Relaxed structures from a DFT study of interstitial Ni in GaP (F-43m)

They can include metastable forms and reference structures, such as a clean host or a free molecule. Learned potentials proposed many of the starting structures, and made any amorphous part.

A periodic cell (Ga27NiP27, charge +2), relaxed in r2SCAN:
55
Lattice="-8.178 0 8.178 0 8.178 8.178 -8.178 8.178 0" pbc="T T T"
Ga -0.057 0.113 0.057
Ga -5.487 5.48 0.059
Ga -2.703 0.109 2.704
Ga -5.464 2.743 2.745
Ga -8.186 5.464 2.745
Ga -2.741 5.452 2.743
Ga -5.465 8.167 2.743
P -4.102 4.084 4.105
P -6.824 6.804 4.106
P -9.526 9.56 4.125
Ga -10.871 5.473 5.447
Ga -5.469 0.065 5.468
Ga -8.184 2.741 5.465
Ga -2.743 2.743 5.465
Ga -5.464 5.452 5.466
Ga -0.056 5.483 5.491
Ga -8.187 8.167 5.465
Ga -2.741 8.166 5.467
Ga -5.463 10.822 5.466
P -6.824 4.082 6.827
P -9.549 6.809 6.839
P -4.102 6.802 6.827
P -12.269 9.527 6.836
P -6.84 9.511 6.845
P -9.555 12.249 6.84
Ga -5.463 2.741 8.184
Ga -10.934 2.775 8.178
Ga -8.186 5.451 8.188
Ga -2.741 5.464 8.188
Ga -10.909 8.178 8.198
Ga -5.463 8.165 8.189
Ga -8.19 10.899 8.194
P -4.122 9.558 9.53
P -9.555 4.092 9.552
P -12.268 6.811 9.558
P -6.836 6.808 9.552
P -9.552 9.534 9.555
P -14.984 9.56 9.582
P -12.267 12.247 9.552
P -6.837 12.251 9.559
P -9.555 14.986 9.558
Ga -8.179 2.778 10.928
Ga -5.439 5.481 10.872
Ga -8.196 8.179 10.91
Ga -10.913 10.899 10.917
P -12.238 14.99 12.247
P -9.554 6.81 12.271
P -12.262 9.511 12.266
P -6.835 9.53 12.27
P -9.547 12.249 12.27
P -14.951 12.279 12.335
Ni -13.664 13.851 13.625
P -9.58 9.561 14.986
P -12.336 12.287 14.952
P -15.044 15 15.05

A periodic cell (Ga27NiP27, charge +2, atomic moments summing to 1.6 μB), relaxed in r2SCAN:
55
Lattice="-8.178 0 8.178 0 8.178 8.178 -8.178 8.178 0" pbc="T T T"
Ga -2.73 2.741 0.031
Ga -0.075 0.091 0.057
Ga -5.479 5.468 0.101
Ga -2.698 0.086 2.685
Ga -0.046 2.738 2.697
Ga -8.182 5.462 2.748
Ga -5.463 2.743 2.753
Ga -2.749 5.458 2.752
Ga -5.465 8.171 2.751
P -4.101 4.09 4.107
P -6.822 6.808 4.105
P -9.539 9.555 4.125
Ga -5.469 0.083 5.471
Ga -8.178 2.739 5.468
Ga -2.748 2.742 5.465
Ga -10.836 5.464 5.459
Ga -5.462 5.455 5.466
Ga -0.099 5.459 5.477
Ga -8.176 8.173 5.46
Ga -2.746 8.171 5.469
Ga -5.46 10.83 5.468
P -6.821 4.089 6.825
P -9.538 6.826 6.839
P -4.101 6.809 6.827
P -12.264 9.54 6.841
P -6.834 9.527 6.84
P -9.565 12.25 6.85
Ga -5.463 2.739 8.178
Ga -8.177 5.455 8.179
Ga -2.746 5.464 8.186
Ga -10.905 8.183 8.196
Ga -5.457 8.173 8.181
Ga -8.19 10.9 8.195
P -9.561 4.12 9.547
P -6.835 6.826 9.546
P -4.126 9.557 9.543
P -12.264 12.251 9.546
P -12.264 6.827 9.565
P -9.549 9.539 9.555
P -14.979 9.551 9.565
P -6.841 12.248 9.57
P -9.552 14.983 9.558
Ga -5.457 5.463 10.835
Ga -8.192 8.185 10.912
Ga -10.909 10.902 10.914
P -9.557 6.826 12.271
P -12.264 9.527 12.271
P -6.836 9.541 12.27
P -14.974 12.275 12.32
P -9.539 12.25 12.269
P -12.247 14.987 12.27
Ni -13.677 13.808 13.618
P -9.572 9.562 14.983
P -12.312 12.296 14.979
P -15.025 14.989 15.046

A periodic cell (Ga27NiP27, charge +4), relaxed in r2SCAN:
55
Lattice="-8.178 0 8.178 0 8.178 8.178 -8.178 8.178 0" pbc="T T T"
Ga -0.076 0.095 0.053
Ga -5.452 5.461 0.106
Ga -2.676 0.094 2.658
Ga -2.74 5.443 2.748
Ga -8.161 5.462 2.746
Ga -5.452 8.159 2.746
Ga -5.451 2.736 2.752
P -4.095 4.078 4.102
P -6.805 6.798 4.099
P -9.524 9.539 4.131
Ga -0.106 5.45 5.445
Ga -5.456 0.074 5.451
Ga -8.163 2.737 5.46
Ga -2.746 2.736 5.451
Ga -5.453 5.449 5.458
Ga -10.8 5.457 5.456
Ga -8.159 8.16 5.455
Ga -2.743 8.16 5.461
Ga -5.449 10.793 5.458
P -6.808 4.077 6.814
P -9.524 6.815 6.838
P -4.096 6.797 6.815
P -12.247 9.516 6.838
P -6.829 9.506 6.838
P -9.549 12.234 6.842
Ga -5.455 2.733 8.16
Ga -10.906 2.752 8.19
Ga -8.162 5.444 8.168
Ga -2.743 5.46 8.165
Ga -10.887 8.175 8.197
Ga -5.449 8.16 8.17
Ga -8.174 10.895 8.188
P -9.548 4.106 9.537
P -6.835 6.819 9.536
P -9.54 9.535 9.545
P -4.125 9.55 9.526
P -12.247 12.233 9.536
P -9.541 14.958 9.547
P -12.245 6.813 9.559
P -14.958 9.536 9.559
P -6.829 12.237 9.56
Ga -5.457 5.458 10.799
Ga -8.214 2.73 10.864
Ga -8.191 8.182 10.897
Ga -10.899 10.895 10.91
P -9.552 6.818 12.253
P -12.248 9.505 12.254
P -6.832 9.523 12.257
P -9.524 12.237 12.251
P -14.925 12.27 12.34
P -12.241 14.94 12.266
Ni -13.675 13.811 13.602
P -12.339 12.3 14.918
P -9.568 9.553 14.963
P -15.005 14.943 15.025

A periodic cell (Ga27NiP27, charge +4, atomic moments summing to 2.8 μB), relaxed in r2SCAN:
55
Lattice="-8.178 0 8.178 0 8.178 8.178 -8.178 8.178 0" pbc="T T T"
Ga -2.699 2.731 0.043
Ga -0.068 0.083 0.067
Ga -5.468 5.453 0.145
Ga -2.691 0.091 2.67
Ga -0.066 2.711 2.68
Ga -5.463 2.746 2.756
Ga -8.184 5.469 2.761
Ga -2.755 5.465 2.761
Ga -5.471 8.198 2.763
P -4.106 4.089 4.116
P -6.824 6.808 4.108
P -9.543 9.546 4.122
Ga -5.472 0.093 5.47
Ga -8.177 2.743 5.469
Ga -2.744 2.74 5.454
Ga -10.814 5.471 5.462
Ga -5.466 5.473 5.471
Ga -0.118 5.479 5.48
Ga -8.178 8.189 5.461
Ga -2.753 8.2 5.472
Ga -5.467 10.862 5.479
P -6.82 4.088 6.827
P -9.536 6.829 6.848
P -4.097 6.813 6.825
P -12.254 9.541 6.85
P -6.838 9.535 6.839
P -9.559 12.246 6.849
Ga -5.467 2.739 8.176
Ga -8.178 5.462 8.18
Ga -2.744 5.466 8.171
Ga -10.907 8.192 8.209
Ga -5.455 8.194 8.173
Ga -8.193 10.911 8.204
P -6.835 6.833 9.533
P -4.126 9.565 9.539
P -12.249 12.246 9.534
P -9.556 4.131 9.558
P -12.269 6.831 9.585
P -9.553 9.537 9.555
P -14.978 9.55 9.564
P -6.855 12.247 9.585
P -9.553 14.969 9.556
Ga -5.446 5.465 10.789
Ga -8.2 8.195 10.903
Ga -10.907 10.909 10.914
P -9.567 6.835 12.272
P -12.274 9.547 12.279
P -6.841 9.54 12.263
P -9.544 12.248 12.269
P -15.002 12.273 12.271
P -12.263 14.963 12.275
Ni -13.682 13.656 13.567
P -9.557 9.555 14.985
P -12.298 12.296 15.017
P -14.99 14.948 15.03

A periodic cell (Ga27NiP27), relaxed in r2SCAN:
55
Lattice="-8.178 0 8.178 0 8.178 8.178 -8.178 8.178 0" pbc="T T T"
Ga -2.705 2.7 0.004
Ga -5.445 5.45 0.016
Ga -8.163 5.444 2.725
Ga -2.721 5.445 2.724
Ga -5.446 8.168 2.727
Ga -8.177 10.878 2.709
P -4.087 4.084 4.088
P -6.812 6.812 4.092
P -9.539 9.527 4.09
Ga -5.447 0.013 5.45
Ga -0.016 5.451 5.45
Ga -2.724 8.166 5.449
Ga -5.446 10.843 5.449
Ga -10.902 10.898 5.446
Ga -8.169 2.724 5.451
Ga -10.842 5.447 5.451
Ga -5.451 5.449 5.452
Ga -8.173 8.177 5.455
P -6.814 4.088 6.818
P -9.535 6.823 6.825
P -4.091 6.812 6.817
P -12.261 9.542 6.816
P -6.82 9.54 6.825
P -9.541 12.257 6.813
Ga -5.449 2.723 8.173
Ga -2.723 5.445 8.166
Ga -8.18 5.451 8.18
Ga -10.906 8.184 8.183
Ga -5.452 8.178 8.179
Ga -8.181 10.909 8.184
P -9.534 4.08 9.542
P -12.258 6.814 9.546
P -6.824 6.822 9.538
P -14.981 9.527 9.536
P -9.547 9.547 9.548
P -4.084 9.527 9.545
P -12.258 12.259 9.523
P -6.808 12.258 9.542
P -9.525 14.97 9.531
Ga -5.452 5.446 10.846
Ga -8.182 8.186 10.905
Ga -10.912 10.912 10.912
Ga -5.447 10.897 10.903
Ga -10.879 16.34 10.883
P -9.541 6.814 12.26
P -12.257 9.518 12.263
P -6.813 9.54 12.265
P -15.026 12.268 12.26
P -9.52 12.257 12.26
P -12.266 15.015 12.265
Ni -13.229 13.201 13.244
P -9.532 9.529 14.983
P -12.253 12.264 15.032
P -14.983 14.984 14.987
Ga -16.347 16.348 16.348

A periodic cell (Ga27NiP27, charge -2), relaxed in r2SCAN:
55
Lattice="-8.178 0 8.178 0 8.178 8.178 -8.178 8.178 0" pbc="T T T"
Ga -2.697 0.076 2.692
Ga -5.445 2.752 2.694
Ga -8.116 5.523 2.684
P -4.075 4.113 4.072
P -6.776 6.9 4.066
P -9.506 9.559 4.083
Ga -5.42 0.051 5.419
Ga -2.701 2.748 5.439
Ga -8.158 2.78 5.39
Ga -5.435 5.506 5.426
Ga -8.297 8.058 5.446
Ga -5.697 10.434 5.814
P -9.651 6.648 6.748
P -6.783 4.115 6.782
P -4.077 6.901 6.771
P -12.238 9.559 6.804
P -9.523 12.307 6.798
P -7.086 9.258 7.086
Ga -8.141 0.084 8.138
Ga -2.698 5.524 8.112
Ga -10.876 8.135 8.119
Ga -5.393 2.781 8.156
Ga -8.178 5.44 8.18
Ga -13.609 5.494 8.158
Ga -8.222 10.945 8.214
Ga -5.453 8.046 8.303
P -12.161 12.308 9.449
P -12.261 6.862 9.545
P -9.48 9.47 9.482
P -14.948 9.607 9.53
P -4.089 9.559 9.5
P -6.798 12.312 9.511
P -9.502 15.065 9.496
P -9.542 4.071 9.551
P -6.752 6.637 9.668
Ga -10.804 10.905 10.799
Ga -10.884 5.486 10.886
Ga -8.125 8.128 10.882
Ga -13.533 8.311 10.934
Ga -16.298 10.958 10.939
Ga -13.437 13.459 11.058
P -6.804 9.559 12.236
P -12.221 9.784 12.233
P -9.448 12.306 12.154
P -12.228 15.117 12.225
P -9.535 6.85 12.269
P -14.997 12.188 12.426
Ni -12.812 11.924 12.817
Ga -11.046 13.469 13.425
Ga -10.929 8.299 13.533
Ga -8.155 5.474 13.614
P -9.531 9.608 14.947
P -12.386 12.232 15.008
P -14.969 15.045 14.967
Ga -10.928 10.959 16.306

A periodic cell (Ga27NiP27, charge -1, atomic moments summing to 0.4 μB), relaxed in r2SCAN:
55
Lattice="-8.178 0 8.178 0 8.178 8.178 -8.178 8.178 0" pbc="T T T"
Ga -5.444 5.437 0.023
Ga -5.448 8.171 2.724
P -4.089 4.085 4.091
P -6.816 6.814 4.089
P -9.538 9.537 4.084
Ga -10.848 5.44 5.445
Ga -0.02 5.44 5.448
Ga -5.441 10.849 5.444
Ga -10.9 10.892 5.448
Ga -5.45 5.449 5.452
Ga -8.178 8.181 5.451
Ga -2.721 8.172 5.454
P -6.813 4.087 6.816
P -9.537 6.824 6.817
P -4.089 6.815 6.822
P -12.269 9.536 6.809
P -6.817 9.545 6.82
P -9.547 12.261 6.817
Ga -8.18 5.455 8.18
Ga -10.908 8.181 8.181
Ga -5.45 8.182 8.184
Ga -13.621 10.894 8.173
Ga -8.184 10.91 8.186
Ga -2.705 10.881 8.178
Ga -10.894 13.624 8.176
Ga -8.164 16.329 8.165
P -9.533 4.091 9.541
P -12.263 6.82 9.548
P -6.817 6.822 9.541
P -14.982 9.531 9.529
P -9.544 9.546 9.546
P -4.081 9.536 9.548
P -12.256 12.263 9.523
P -9.523 14.992 9.528
P -6.814 12.261 9.551
Ga -10.899 5.449 10.903
Ga -5.444 5.44 10.853
Ga -8.18 8.181 10.91
Ga -16.348 10.881 10.887
Ga -10.912 10.91 10.913
Ga -5.448 10.89 10.904
Ga -8.175 13.621 10.897
Ga -10.875 16.329 10.881
P -9.543 6.821 12.267
P -12.262 9.519 12.267
P -6.808 9.535 12.273
P -15.027 12.276 12.268
P -9.52 12.263 12.258
P -12.27 15.023 12.268
Ni -13.224 13.21 13.238
Ga -8.173 10.894 13.623
Ga -13.628 16.337 13.628
P -9.525 9.533 14.986
P -12.262 12.271 15.035
P -14.975 14.962 14.98

A periodic cell (Ga27NiP27, charge +1, atomic moments summing to 0.8 μB), relaxed in r2SCAN:
55
Lattice="-8.178 0 8.178 0 8.178 8.178 -8.178 8.178 0" pbc="T T T"
Ga -2.745 2.755 0.015
Ga -0.053 0.098 0.054
Ga -5.486 5.463 0.066
Ga -2.704 0.09 2.704
Ga -5.464 2.738 2.745
Ga -0.016 2.754 2.74
Ga -8.188 5.461 2.742
Ga -2.741 5.453 2.743
Ga -5.463 8.172 2.742
P -4.101 4.089 4.104
P -6.823 6.811 4.103
P -9.535 9.56 4.122
Ga -5.47 0.059 5.469
Ga -8.185 2.736 5.464
Ga -2.744 2.737 5.465
Ga -10.87 5.462 5.45
Ga -5.462 5.454 5.463
Ga -0.063 5.466 5.489
Ga -8.185 8.17 5.462
Ga -2.74 8.172 5.465
Ga -5.465 10.836 5.47
P -6.821 4.086 6.825
P -9.547 6.816 6.834
P -4.099 6.811 6.826
P -12.27 9.536 6.836
P -6.837 9.521 6.841
P -9.561 12.252 6.843
Ga -5.462 2.735 8.186
Ga -8.182 5.451 8.183
Ga -2.738 5.462 8.189
Ga -10.91 8.175 8.193
Ga -5.459 8.17 8.187
Ga -8.191 10.897 8.194
P -6.831 6.816 9.549
P -4.119 9.56 9.539
P -12.265 12.254 9.547
P -9.552 4.104 9.553
P -12.271 6.817 9.558
P -9.551 9.536 9.554
P -14.987 9.564 9.577
P -6.841 12.253 9.566
P -9.553 14.997 9.556
Ga -5.443 5.467 10.869
Ga -8.191 8.176 10.912
Ga -10.911 10.898 10.914
P -12.238 14.996 12.246
P -9.554 6.817 12.274
P -12.268 9.527 12.272
P -6.834 9.539 12.272
P -14.972 12.278 12.316
P -9.545 12.255 12.27
Ni -13.669 13.844 13.625
P -9.575 9.565 14.99
P -12.318 12.287 14.974
P -15.048 14.997 15.055

A periodic cell (Ga27NiP27, charge +3, atomic moments summing to 0.9 μB), relaxed in r2SCAN:
55
Lattice="-8.178 0 8.178 0 8.178 8.178 -8.178 8.178 0" pbc="T T T"
Ga -2.737 2.755 0.027
Ga -0.073 0.102 0.062
Ga -5.479 5.471 0.1
Ga -2.691 0.098 2.681
Ga -0.043 2.751 2.708
Ga -5.463 2.748 2.753
Ga -8.18 5.467 2.75
Ga -2.749 5.462 2.751
Ga -5.465 8.174 2.75
P -4.102 4.085 4.107
P -6.822 6.804 4.106
P -9.539 9.551 4.129
Ga -5.469 0.093 5.468
Ga -8.181 2.745 5.47
Ga -2.749 2.748 5.466
Ga -10.833 5.471 5.457
Ga -5.462 5.459 5.466
Ga -0.099 5.468 5.479
Ga -8.177 8.176 5.461
Ga -2.746 8.174 5.47
Ga -5.459 10.826 5.466
P -6.821 4.083 6.825
P -9.539 6.819 6.84
P -4.102 6.804 6.827
P -12.266 9.534 6.842
P -6.834 9.52 6.84
P -9.563 12.245 6.85
Ga -5.466 2.745 8.181
Ga -8.178 5.457 8.181
Ga -2.747 5.469 8.185
Ga -10.906 8.185 8.196
Ga -5.458 8.176 8.182
Ga -8.188 10.902 8.194
P -9.561 4.113 9.549
P -6.836 6.82 9.545
P -4.126 9.553 9.542
P -12.264 12.245 9.547
P -12.265 6.82 9.563
P -14.98 9.549 9.571
P -9.55 9.533 9.554
P -6.842 12.244 9.568
P -9.55 14.975 9.557
Ga -5.452 5.474 10.832
Ga -8.193 8.187 10.912
Ga -10.909 10.904 10.914
P -9.558 6.82 12.271
P -12.263 9.519 12.268
P -6.838 9.536 12.271
P -9.54 12.246 12.268
P -14.963 12.273 12.327
P -12.247 14.978 12.269
Ni -13.678 13.818 13.614
P -9.574 9.556 14.985
P -12.321 12.291 14.965
P -15.023 14.977 15.043

A periodic cell (Ga27NiP27, charge +3, atomic moments summing to 2.2 μB), relaxed in r2SCAN:
55
Lattice="-8.178 0 8.178 0 8.178 8.178 -8.178 8.178 0" pbc="T T T"
Ga -2.726 2.736 0.034
Ga -0.078 0.094 0.061
Ga -5.481 5.462 0.112
Ga -2.699 0.095 2.675
Ga -0.053 2.735 2.695
Ga -8.187 5.465 2.747
Ga -5.47 2.748 2.752
Ga -2.75 5.464 2.752
Ga -5.469 8.182 2.752
P -4.104 4.085 4.109
P -6.827 6.804 4.106
P -9.544 9.558 4.126
Ga -5.469 0.09 5.48
Ga -8.175 2.741 5.461
Ga -2.748 2.747 5.47
Ga -10.83 5.466 5.451
Ga -5.463 5.465 5.467
Ga -0.104 5.46 5.486
Ga -8.182 8.184 5.46
Ga -2.741 8.184 5.468
Ga -5.461 10.835 5.467
P -6.821 4.082 6.827
P -9.543 6.82 6.837
P -4.097 6.805 6.829
P -12.259 9.545 6.844
P -6.833 9.521 6.838
P -9.563 12.246 6.854
Ga -5.459 2.739 8.178
Ga -8.178 5.461 8.177
Ga -2.738 5.469 8.186
Ga -10.911 8.188 8.195
Ga -5.456 8.183 8.183
Ga -8.19 10.904 8.199
P -9.564 4.119 9.546
P -6.833 6.817 9.544
P -4.13 9.563 9.544
P -12.251 12.244 9.536
P -12.27 6.821 9.568
P -9.553 9.528 9.556
P -14.98 9.555 9.566
P -6.848 12.249 9.575
P -9.552 14.987 9.561
Ga -5.448 5.451 10.816
Ga -8.188 8.192 10.912
Ga -10.904 10.909 10.915
P -9.556 6.817 12.274
P -12.265 9.524 12.271
P -6.835 9.54 12.271
P -14.974 12.275 12.31
P -9.538 12.251 12.271
P -12.253 14.979 12.264
Ni -13.671 13.782 13.609
P -9.569 9.564 14.984
P -12.305 12.293 14.988
P -15.017 14.974 15.044

A periodic cell (Ga27NiP27, charge +2, atomic moments summing to 1.5 μB), relaxed in r2SCAN:
55
Lattice="-8.178 0 8.178 0 8.178 8.178 -8.178 8.178 0" pbc="T T T"
Ga -2.712 2.718 0.036
Ga -5.465 5.459 0.015
Ga -8.176 8.173 0.008
Ga -5.443 2.718 2.767
Ga -2.72 5.458 2.761
Ga -10.91 8.183 2.751
Ga -8.179 10.918 2.755
P -4.084 4.086 4.11
P -6.768 6.795 4.137
P -9.557 9.553 4.102
Ni -8.537 5.819 5.099
Ga -8.162 2.671 5.507
Ga -5.396 5.443 5.507
Ga -13.648 8.171 5.477
Ga -2.72 8.17 5.471
Ga -8.185 8.288 5.475
Ga -10.906 10.922 5.477
Ga -5.462 10.909 5.468
Ga -8.183 13.629 5.473
P -6.826 4.097 6.835
P -12.282 9.545 6.813
P -9.54 12.262 6.837
P -9.524 6.786 6.882
P -4.076 6.823 6.853
P -6.794 9.538 6.866
Ga -10.964 8.233 8.215
Ga -5.439 8.17 8.22
Ga -13.631 10.904 8.202
Ga -8.187 10.914 8.196
Ga -10.902 13.626 8.188
Ga -8.16 5.44 8.267
P -9.564 15.008 9.544
P -9.549 4.081 9.579
P -12.271 6.792 9.562
P -6.805 6.818 9.581
P -15.017 9.547 9.553
P -9.526 9.53 9.562
P -4.087 9.541 9.57
P -6.801 12.245 9.57
P -12.282 12.281 9.552
Ga -8.197 13.64 10.818
Ga -13.617 8.233 10.869
Ga -8.181 8.168 10.939
Ga -10.957 10.89 10.867
Ga -13.648 13.621 10.935
P -9.54 6.809 12.294
P -12.268 9.535 12.303
P -6.814 9.528 12.289
P -9.526 12.21 12.319
P -14.998 12.259 12.299
P -12.288 14.999 12.275
Ga -11.016 13.628 13.642
P -9.554 9.52 15.027
P -12.272 12.24 15.039
P -14.998 14.981 15.014

A periodic cell (Ga27NiP27, charge +2, atomic moments summing to 1.4 μB), relaxed in r2SCAN:
55
Lattice="-8.178 0 8.178 0 8.178 8.178 -8.178 8.178 0" pbc="T T T"
Ni -5.928 5.933 2.319
Ga -2.721 0.001 2.721
Ga -5.403 2.682 2.748
P -4.056 4.084 4.081
P -9.53 9.55 4.058
P -6.766 6.787 4.151
Ga -10.892 5.472 5.435
Ga -8.139 2.722 5.455
Ga -5.388 5.43 5.502
Ga -8.208 8.238 5.453
Ga -10.88 10.901 5.45
P -6.798 4.091 6.813
P -9.518 6.801 6.805
P -4.06 6.827 6.824
P -12.268 9.545 6.793
P -6.787 9.543 6.811
P -9.534 12.286 6.796
Ga -10.875 8.232 8.116
Ga -8.211 10.908 8.128
Ga -8.157 0.009 8.158
Ga -10.876 2.717 8.185
Ga -5.427 2.752 8.162
Ga -8.151 5.458 8.18
Ga -2.723 5.454 8.172
Ga -5.439 8.179 8.18
P -9.507 4.076 9.526
P -6.791 6.812 9.534
P -9.521 9.536 9.546
P -4.064 9.528 9.53
P -14.985 9.566 9.501
P -12.25 12.27 9.536
P -9.545 15.015 9.505
P -12.208 6.786 9.554
P -6.752 12.227 9.551
Ga -10.828 5.428 10.919
Ga -8.153 8.169 10.892
Ga -13.597 8.311 10.868
Ga -16.329 10.918 10.894
Ga -10.889 10.919 10.883
Ga -13.614 13.633 10.896
Ga -8.292 13.639 10.879
P -9.511 6.814 12.264
P -12.217 9.541 12.28
P -6.802 9.527 12.26
P -9.522 12.246 12.28
P -14.967 12.259 12.256
P -12.251 14.989 12.255
Ga -10.869 8.165 13.634
Ga -5.432 8.176 13.606
Ga -13.619 10.909 13.615
Ga -16.332 13.624 13.607
P -9.52 9.544 14.981
P -12.218 12.239 14.972
P -14.987 14.998 14.963
Ga -13.608 13.635 16.233

A periodic cell (Ga27NiP27, charge +1, atomic moments summing to 0.8 μB), relaxed in r2SCAN:
55
Lattice="-8.178 0 8.178 0 8.178 8.178 -8.178 8.178 0" pbc="T T T"
Ga -5.471 5.46 0.051
Ga -2.733 0.087 2.695
Ga -5.476 2.748 2.737
Ga -8.199 5.473 2.736
Ga -2.756 5.463 2.733
Ga -5.477 8.187 2.737
P -4.112 4.099 4.098
P -6.835 6.824 4.097
P -9.549 9.564 4.104
Ga -5.483 0.074 5.451
Ga -8.2 2.75 5.456
Ga -2.756 2.738 5.454
Ga -10.89 5.462 5.458
Ga -5.478 5.463 5.456
Ga -0.105 5.491 5.478
Ga -8.196 8.186 5.454
Ga -2.765 8.187 5.458
Ga -5.47 10.878 5.465
P -6.836 4.097 6.819
P -9.556 6.83 6.826
P -4.115 6.818 6.819
P -12.284 9.536 6.825
P -6.846 9.543 6.827
P -9.57 12.253 6.835
Ga -8.234 0.08 8.195
Ga -5.477 2.739 8.172
Ga -8.2 5.463 8.173
Ga -2.754 5.47 8.181
Ga -10.919 8.185 8.19
Ga -5.477 8.186 8.17
Ga -8.192 10.91 8.195
P -9.573 4.111 9.537
P -6.851 6.836 9.529
P -9.563 9.55 9.55
P -4.132 9.569 9.526
P -12.28 12.256 9.542
P -9.567 15.003 9.545
P -12.283 6.832 9.557
P -15.006 9.561 9.556
P -6.845 12.271 9.561
Ga -5.45 5.501 10.833
Ga -8.213 2.76 10.889
Ga -8.201 8.19 10.91
Ga -10.921 10.911 10.917
P -9.583 6.838 12.262
P -12.286 9.544 12.267
P -6.848 9.558 12.265
P -14.997 12.258 12.294
P -9.555 12.272 12.265
P -12.238 14.997 12.26
Ni -13.989 13.984 13.291
P -9.583 9.566 14.979
P -12.315 12.302 14.976
P -15.026 14.985 15.052
Ga -10.939 10.939 16.348

A periodic cell (Ga27NiP27, charge +1, atomic moments summing to 0.8 μB), relaxed in r2SCAN:
55
Lattice="-8.178 0 8.178 0 8.178 8.178 -8.178 8.178 0" pbc="T T T"
Ga -2.759 2.722 0.084
Ga -2.733 5.418 2.717
Ga -5.503 8.127 2.715
Ga -8.183 10.871 2.722
P -4.081 4.053 4.083
P -6.822 6.77 4.098
P -9.54 9.511 4.083
Ga -5.448 5.407 5.441
Ga -10.897 5.461 5.438
Ga -2.725 8.032 5.444
Ga -8.193 8.145 5.439
Ga -10.901 10.873 5.444
Ga -5.548 10.893 5.476
Ga -8.175 13.594 5.45
P -6.809 4.061 6.811
P -4.095 6.75 6.82
P -9.538 6.79 6.814
P -12.265 9.513 6.808
P -6.832 9.486 6.817
P -9.537 12.23 6.802
Ga -8.167 5.436 8.162
Ga -5.446 8.143 8.168
Ga -10.906 8.158 8.165
Ga -13.62 10.882 8.164
Ga -8.189 10.871 8.163
Ga -10.896 13.583 8.171
Ga -5.515 13.63 8.231
Ga -8.175 16.311 8.215
P -9.52 4.07 9.535
P -12.26 6.79 9.54
P -6.811 6.786 9.537
P -14.99 9.524 9.532
P -9.53 9.5 9.524
P -12.265 12.237 9.533
P -6.829 12.21 9.546
P -9.554 14.952 9.54
P -4.098 9.493 9.552
Ga -8.168 8.159 10.892
Ga -10.882 10.883 10.861
Ga -5.445 10.878 10.907
Ga -13.617 13.611 10.89
Ga -8.183 13.607 10.899
Ga -10.898 16.328 10.908
P -9.516 6.761 12.238
P -12.235 9.493 12.217
P -14.992 12.245 12.24
P -6.802 9.505 12.254
P -9.541 12.236 12.262
P -12.269 14.971 12.257
Ga -8.14 10.888 13.604
Ga -13.623 16.337 13.624
Ni -11.324 10.437 14.022
P -9.506 9.5 14.954
P -12.269 12.282 14.991
P -14.999 14.969 14.979

A periodic cell (Ga27NiP27), relaxed in r2SCAN:
55
Lattice="-8.178 0 8.178 0 8.178 8.178 -8.178 8.178 0" pbc="T T T"
P -6.803 6.8 4.048
P -9.533 9.502 4.04
P -4.083 4.062 4.058
Ga -5.449 5.435 5.41
Ga -8.157 8.162 5.409
Ga -10.884 10.866 5.397
P -6.817 4.077 6.771
P -9.513 6.8 6.767
P -4.092 6.801 6.775
P -12.272 9.547 6.772
P -6.812 9.532 6.777
P -9.545 12.244 6.775
Ni -13.125 7.654 7.645
Ga -5.461 2.721 8.129
Ga -8.176 5.434 8.133
Ga -2.731 5.436 8.132
Ga -10.818 8.168 8.149
Ga -5.457 8.164 8.137
Ga -8.176 10.897 8.138
Ga -5.464 13.545 8.137
P -9.54 4.066 9.491
P -12.25 6.807 9.53
P -6.825 6.805 9.499
P -14.994 9.527 9.504
P -4.1 9.53 9.502
P -9.535 9.552 9.519
P -12.274 12.255 9.493
P -6.831 12.255 9.52
P -9.554 14.979 9.499
Ga -5.463 5.436 10.848
Ga -8.179 2.71 10.863
Ga -10.894 5.416 10.862
Ga -13.62 8.17 10.87
Ga -8.186 8.165 10.867
Ga -2.737 8.16 10.854
Ga -10.914 10.913 10.87
Ga -5.454 10.898 10.868
Ga -8.189 13.639 10.873
P -9.543 6.794 12.226
P -12.26 9.531 12.227
P -6.84 9.548 12.22
P -14.989 12.248 12.225
P -9.555 12.277 12.236
P -12.278 14.971 12.202
Ga -5.474 8.167 13.513
Ga -8.181 5.423 13.58
Ga -10.905 8.161 13.587
Ga -13.626 10.885 13.584
Ga -8.199 10.907 13.594
Ga -10.921 13.645 13.604
P -9.553 9.533 14.949
P -12.264 12.236 14.944
P -15.05 14.997 14.967
Ga -8.208 8.184 16.328
Ga -10.914 10.885 16.314

A periodic cell (Ga27NiP27), relaxed in r2SCAN:
55
Lattice="-8.178 0 8.178 0 8.178 8.178 -8.178 8.178 0" pbc="T T T"
Ga -2.706 2.7 0.02
Ga -5.433 5.418 0.028
Ga -8.16 8.142 0.023
Ga -8.156 10.882 2.749
Ga -5.436 2.702 2.75
Ga -8.145 5.422 2.766
Ga -2.706 5.423 2.75
Ga -5.426 8.148 2.756
Ga -10.884 8.184 2.75
P -4.069 4.058 4.113
P -6.792 6.793 4.122
P -9.513 9.522 4.119
Ga -8.143 2.667 5.49
Ga -10.869 5.419 5.499
Ga -5.431 5.424 5.477
Ga -13.609 8.137 5.471
Ga -2.71 8.142 5.477
Ga -8.158 8.155 5.479
Ga -10.886 10.877 5.478
Ga -5.429 10.878 5.481
Ga -8.158 13.596 5.478
P -6.796 4.056 6.835
P -9.512 6.792 6.848
P -4.071 6.785 6.844
P -12.241 9.495 6.833
P -6.795 9.515 6.842
P -9.519 12.231 6.845
Ga -8.155 5.422 8.203
Ga -10.88 8.148 8.21
Ga -5.433 8.152 8.201
Ga -13.641 10.835 8.174
Ga -8.16 10.875 8.209
Ga -10.894 13.583 8.195
P -12.29 12.209 9.527
P -9.522 4.059 9.563
P -12.247 6.782 9.567
P -6.789 6.784 9.563
P -14.981 9.496 9.576
P -9.517 9.506 9.572
P -4.076 9.522 9.56
P -6.802 12.24 9.57
P -9.535 14.969 9.578
Ga -8.155 8.141 10.928
Ga -10.889 10.848 10.929
Ni -10.869 13.326 10.903
Ga -13.618 13.584 10.921
P -9.519 6.78 12.294
P -12.249 9.509 12.3
P -6.79 9.502 12.288
P -14.968 12.232 12.297
P -9.497 12.228 12.325
P -12.228 14.96 12.28
P -9.528 9.499 15.021
P -12.245 12.24 15.016
P -14.972 14.953 15.018
